Relaxed structures: HfTiSi4

In HfTiSi4, every Ti atom was replaced by Zr, Nb or Ta. Each began in the structure of HfTiSi4, and the atoms and the lattice relaxed within its symmetry.

HfTiSi4 (F222), relaxed in RPBE (SIESTA):
{"group": "F222", "cell": {"a": 4.969, "b": 8.512, "c": 8.806}, "sites": [["Hf", "4b", 0, 0, 0.5], ["Si", "8f", 0, 0.1593, 0], ["Si", "8i", 0.25, 0.0938, 0.25], ["Ti", "4d", 0.25, 0.25, 0.75]]}

HfZrSi4 (F222), relaxed in RPBE (SIESTA):
{"group": "F222", "cell": {"a": 5.11, "b": 8.71, "c": 8.988}, "sites": [["Hf", "4b", 0, 0, 0.5], ["Si", "8f", 0, 0.1541, 0], ["Si", "8i", 0.25, 0.0956, 0.25], ["Zr", "4d", 0.25, 0.25, 0.75]]}

HfNbSi4 (F222), relaxed in RPBE (SIESTA):
{"group": "F222", "cell": {"a": 4.969, "b": 8.549, "c": 8.833}, "sites": [["Hf", "4b", 0, 0, 0.5], ["Nb", "4d", 0.25, 0.25, 0.75], ["Si", "8f", 0, 0.1525, 0], ["Si", "8i", 0.25, 0.0952, 0.25]]}

HfTaSi4 (F222), relaxed in RPBE (SIESTA):
{"group": "F222", "cell": {"a": 4.961, "b": 8.538, "c": 8.822}, "sites": [["Hf", "4b", 0, 0, 0.5], ["Si", "8f", 0, 0.1519, 0], ["Si", "8i", 0.25, 0.0956, 0.25], ["Ta", "4d", 0.25, 0.25, 0.75]]}
